Relaxed structures: HfTiGe2

Biaxial strain was applied to HfTiGe2 in the (001) plane. Positive strain is tensile. Indices refer to the conventional cell of the ordered crystal (Pmma). The atoms and the rest of the lattice relaxed, so that the only stress is the imposed one.

HfTiGe2 (Pmma), +1% biaxial strain in the (001) plane, relaxed in PBEsol (GPAW):
{"group": "Pmma", "cell": {"a": 7.654, "b": 3.832, "c": 4.652}, "sites": [["Ge", "2a", 0, 0, 0], ["Ge", "2d", 0, 0.5, 0.5], ["Hf", "2e", 0.25, 0, 0.5126], ["Ti", "2f", 0.25, 0.5, 0.0127]]}

HfTiGe2 (Pmma), +2% biaxial strain in the (001) plane, relaxed in PBEsol (GPAW):
{"group": "Pmma", "cell": {"a": 7.73, "b": 3.87, "c": 4.582}, "sites": [["Ge", "2a", 0, 0, 0], ["Ge", "2d", 0, 0.5, 0.5], ["Hf", "2e", 0.25, 0, 0.5008], ["Ti", "2f", 0.25, 0.5, 0.0008]]}

HfTiGe2 (Pmma), +3% biaxial strain in the (001) plane, relaxed in PBEsol (GPAW):
{"group": "Pmma", "cell": {"a": 7.806, "b": 3.908, "c": 4.514}, "sites": [["Ge", "2a", 0, 0, 0], ["Ge", "2d", 0, 0.5, 0.5], ["Hf", "2e", 0.25, 0, 0.5028], ["Ti", "2f", 0.25, 0.5, 0.0029]]}

HfTiGe2 (Pmma), +3% biaxial strain in the (001) plane, other dimensions held, relaxed in PBEsol (GPAW):
{"group": "Pmma", "cell": {"a": 7.806, "b": 3.908, "c": 4.719}, "sites": [["Ge", "2a", 0, 0, 0], ["Ge", "2d", 0, 0.5, 0.5], ["Hf", "2e", 0.25, 0, 0.518], ["Ti", "2f", 0.25, 0.5, 0.0181]]}
